Cs2RbNbOF5 (I4mm)

The starting structure is a calculated one from the Alexandria database (agm002366854).

The geometry is from r2SCAN (VASP, 520 eV cutoff) under symmetry constraints. Values from the machine-learned potential SevenNet-0 follow a separate relaxation.

Computing times, on virtual CPUs of a shared Intel Xeon server
Method | k-points | One run
r2SCAN (VASP) | 7×7×7 | not given
r2SCAN (GPAW) | 7×7×7 | 5.6 min on 8 CPUs
TM (VASP) | 7×7×7 | not given
SevenNet-0 | n/a | under 1 s on 1 CPU
One run is the wall time to compute the 10-atom cell from scratch, at fixed geometry with those k-points, plus any analysis of its bands, orbitals and charges, which differs between methods.

The density of states is a broadened average over interpolated bands, and can be 20% or more from the value at the Fermi level itself. The k-mesh alone can make changes of about 3% in the density of states, so its trend here is hardly resolved.

The crystal is tetragonal (I4mm). Its primitive cell in POSCAR format:
Cs2RbNbOF5
1.0
-3.3357 -4.6755 -3.3357
3.3357 -4.6755 3.3357
-3.3357 4.6755 3.3357
O F Rb Nb Cs
1 5 1 1 2
Direct
0.052 0.052 0
0.4702 0.4702 0
0.4876 0.0523 0
0.4876 0.4876 0.4353
0.0523 0.4876 0
0.0523 0.0523 0.5647
0.7565 0.7565 0
0.2425 0.2425 0
0.504 0.004 0.5
0.004 0.504 0.5

Property | Method and value
Formation energy (eV/atom) | r2SCAN gives −3.044, SevenNet-0 gives −2.765
Volume per atom (Å³) | r2SCAN gives 20.81, SevenNet-0 gives 21.69
Density of states at E_F (states/eV per atom) | r2SCAN gives 0.55

It has no band gap in r2SCAN, and the states at the Fermi level are mainly Nb d. Local-orbital LDA in the program SIESTA disagrees on the volume per atom, giving 19.07 Å³. The hybrid HSE06 in the program VASP has no result, as it failed a test of convergence. PBEsol+DMFT in the program w2dynamics has no result, as its self-consistent loop didn't settle.

At 0 K, SevenNet-0 finds almost no stiffness against one strain.